Relaxed structures: Pt3TeS5

Sheets with different numbers of layers were taken from layered Pt3TeS5, stacked as in the bulk. Each sheet stands free in vacuum, and its atoms and in-plane lattice relaxed.

Pt3TeS5 (Cm), relaxed in rVV10:
{"group": "Cm", "cell": {"a": 12.215, "b": 3.704, "c": 8.315, "beta": 98.15}, "sites": [["Pt", "2a", 0.1688, 0.5, 0.34], ["Pt", "2a", 0.3416, 0, 0.6596], ["Pt", "2a", 0.495, 0.5, 0.9962], ["S", "2a", 0.1282, 0.5, 0.0431], ["S", "2a", 0.2098, 0.5, 0.6341], ["S", "2a", 0.3064, 0, 0.3597], ["S", "2a", 0.3637, 0, 0.9521], ["S", "2a", 0.4755, 0.5, 0.6938], ["Te", "2a", 0.0109, 0, 0.3214]]}

A sheet of Pt3TeS5 (Cm), 1 layer, relaxed in r2SCAN+D3(BJ):
9
Lattice="3.5875 0 0 -1.7938 9.3252 0 0 0 15.9174" pbc="T T F"
S 0 2.072 6.513
S 1.794 5.187 6.521
S 0 8.276 6.716
Pt 1.794 3.106 7.736
Pt 0 6.158 7.849
Pt 0 0.057 7.873
S 1.794 1.125 9.026
S 0 4.078 8.97
Te 1.794 7.242 9.426

A sheet of Pt3TeS5 (Cm), 1 layer, relaxed in rVV10:
9
Lattice="3.65 0 0 -1.825 9.4879 0 0 0 15.9174" pbc="T T F"
S 0 2.108 6.489
S 1.825 5.278 6.498
S 0 8.419 6.697
Pt 1.825 3.161 7.732
Pt 0 6.265 7.847
Pt 0 0.057 7.872
S 1.825 1.145 9.044
S 0 4.15 8.988
Te 1.825 7.369 9.462

A sheet of Pt3TeS5 (Cm), 2 layers, relaxed in r2SCAN+D3(BJ):
18
Lattice="3.602 0 0 -1.801 9.3535 0 0 0 21.1576" pbc="T T F"
S 0 2.074 6.45
S 1.801 5.173 6.445
S 0 8.291 6.658
Pt 1.801 3.101 7.673
Pt 0 0.05 7.813
Pt 0 6.153 7.775
S 0 4.071 8.895
S 1.801 1.118 8.957
Te 1.801 7.243 9.31
S 1.801 5.128 11.815
S 0 8.312 11.862
S 0 2.015 12.045
Pt 0 6.187 13.016
Pt 1.801 3.123 13.184
Pt 1.801 9.26 13.18
S 0 4.212 14.315
S 1.801 7.149 14.262
Te 1.801 0.987 14.765

A sheet of Pt3TeS5 (Cm), 2 layers, relaxed in rVV10:
18
Lattice="3.671 0 0 -1.8355 9.5322 0 0 0 21.1576" pbc="T T F"
S 0 2.12 6.446
S 1.835 5.265 6.437
S 0 8.449 6.651
Pt 1.835 3.16 7.692
Pt 0 0.051 7.825
Pt 0 6.268 7.785
S 0 4.151 8.933
S 1.835 1.137 8.993
Te 1.835 7.381 9.346
S 1.835 5.23 11.776
S 0 8.471 11.829
S 0 2.05 12.005
Pt 0 6.306 13.003
Pt 1.835 3.18 13.162
Pt 1.835 9.44 13.167
S 0 4.288 14.314
S 1.835 7.289 14.269
Te 1.835 1.01 14.786
